Relaxed structures: Mn

One point defect at a time was put into pure Mn: Mn vacancy (site 2 of 2); Mn interstitial. The perfect cell has 36 atoms. Its lattice was held, and the atoms relaxed.

Mn (P63/mmc), relaxed in r2SCAN+rVV10:
{"group": "P6_3/mmc", "cell": {"a": 2.452, "c": 7.936}, "sites": [["Mn", "2a", 0, 0, 0], ["Mn", "2c", "1/3", "2/3", 0.25]]}

A neutral Mn vacancy (site 2 of 2) in Mn (P63/mmc), 36-atom cell, relaxed in r2SCAN:
{"group": "P-6m2", "cell": {"a": 7.373, "c": 7.958}, "sites": [["Mn", "1c", "1/3", "2/3", 0], ["Mn", "1e", "2/3", "1/3", 0], ["Mn", "3k", 0.1112, 0.5556, 0.5], ["Mn", "3k", 0.1125, 0.2251, 0.5], ["Mn", "3k", 0.4411, 0.2206, 0.5], ["Mn", "6l", 0.3372, 0.0045, 0], ["Mn", "6n", 0.215, 0.1075, 0.2406], ["Mn", "6n", 0.2234, 0.4468, 0.2494], ["Mn", "6n", 0.5561, 0.1122, 0.2541]]}

A neutral Mn vacancy (site 2 of 2) in Mn (P63/mmc), 36-atom cell, relaxed in PBEsol:
{"group": "P-6m2", "cell": {"a": 7.359, "c": 7.92}, "sites": [["Mn", "1c", "1/3", "2/3", 0], ["Mn", "1e", "2/3", "1/3", 0], ["Mn", "3k", 0.1109, 0.5555, 0.5], ["Mn", "3k", 0.112, 0.2241, 0.5], ["Mn", "3k", 0.4416, 0.2208, 0.5], ["Mn", "6l", 0.3359, 0.0042, 0], ["Mn", "6n", 0.2162, 0.1081, 0.2431], ["Mn", "6n", 0.2232, 0.4464, 0.249], ["Mn", "6n", 0.5559, 0.1118, 0.2528]]}

A neutral Mn vacancy (site 2 of 2) in Mn (P63/mmc), 36-atom cell, relaxed in r2SCAN+rVV10:
{"group": "P-6m2", "cell": {"a": 7.356, "c": 7.936}, "sites": [["Mn", "1c", "1/3", "2/3", 0], ["Mn", "1e", "2/3", "1/3", 0], ["Mn", "3k", 0.1112, 0.5556, 0.5], ["Mn", "3k", 0.1125, 0.2249, 0.5], ["Mn", "3k", 0.4412, 0.2206, 0.5], ["Mn", "6l", 0.3368, 0.0042, 0], ["Mn", "6n", 0.2148, 0.1074, 0.2402], ["Mn", "6n", 0.2235, 0.447, 0.2496], ["Mn", "6n", 0.5561, 0.1123, 0.254]]}

A neutral Mn interstitial in Mn (P63/mmc), 36-atom cell, relaxed in r2SCAN:
{"group": "C2/m", "cell": {"a": 12.771, "b": 7.373, "c": 7.958, "beta": 90.0}, "sites": [["Mn", "2a", 0, 0, 0], ["Mn", "4g", 0, 0.3418, 0], ["Mn", "4h", 0, 0.3296, 0.5], ["Mn", "4i", 0.0557, 0.5, 0.746], ["Mn", "4i", 0.0601, 0, 0.5755], ["Mn", "4i", 0.1042, 0, 0.2502], ["Mn", "4i", 0.1605, 0.5, 0.505], ["Mn", "4i", 0.1653, 0.5, 0.999], ["Mn", "4i", 0.2274, 0, 0.7498], ["Mn", "8j", 0.0617, 0.1862, 0.7751], ["Mn", "8j", 0.1089, 0.3352, 0.2512], ["Mn", "8j", 0.1689, 0.1645, 0.0095], ["Mn", "8j", 0.1764, 0.1841, 0.4821], ["Mn", "8j", 0.2244, 0.3381, 0.7556]]}

A neutral Mn interstitial in Mn (P63/mmc), 36-atom cell, relaxed in PBEsol:
{"group": "C2/m", "cell": {"a": 12.747, "b": 7.359, "c": 7.92, "beta": 90.0}, "sites": [["Mn", "2a", 0, 0, 0], ["Mn", "4g", 0, 0.3419, 0], ["Mn", "4h", 0, 0.3299, 0.5], ["Mn", "4i", 0.056, 0.5, 0.7467], ["Mn", "4i", 0.0597, 0, 0.5764], ["Mn", "4i", 0.1045, 0, 0.2513], ["Mn", "4i", 0.1611, 0.5, 0.504], ["Mn", "4i", 0.1656, 0.5, 0.9996], ["Mn", "4i", 0.2265, 0, 0.749], ["Mn", "8j", 0.0612, 0.1867, 0.7754], ["Mn", "8j", 0.1094, 0.3352, 0.2513], ["Mn", "8j", 0.1688, 0.1646, 0.0084], ["Mn", "8j", 0.176, 0.1838, 0.4842], ["Mn", "8j", 0.2243, 0.3377, 0.7551]]}

A neutral Mn interstitial in Mn (P63/mmc), 36-atom cell, relaxed in r2SCAN+rVV10:
{"group": "C2/m", "cell": {"a": 12.74, "b": 7.356, "c": 7.936, "beta": 90.0}, "sites": [["Mn", "2a", 0, 0, 0], ["Mn", "4g", 0, 0.3418, 0], ["Mn", "4h", 0, 0.3295, 0.5], ["Mn", "4i", 0.0558, 0.5, 0.7461], ["Mn", "4i", 0.06, 0, 0.5757], ["Mn", "4i", 0.1042, 0, 0.2505], ["Mn", "4i", 0.1607, 0.5, 0.505], ["Mn", "4i", 0.1653, 0.5, 0.9988], ["Mn", "4i", 0.2273, 0, 0.7497], ["Mn", "8j", 0.0615, 0.1862, 0.7752], ["Mn", "8j", 0.1089, 0.3352, 0.2513], ["Mn", "8j", 0.1689, 0.1646, 0.0094], ["Mn", "8j", 0.1763, 0.1839, 0.4826], ["Mn", "8j", 0.2244, 0.338, 0.7555]]}
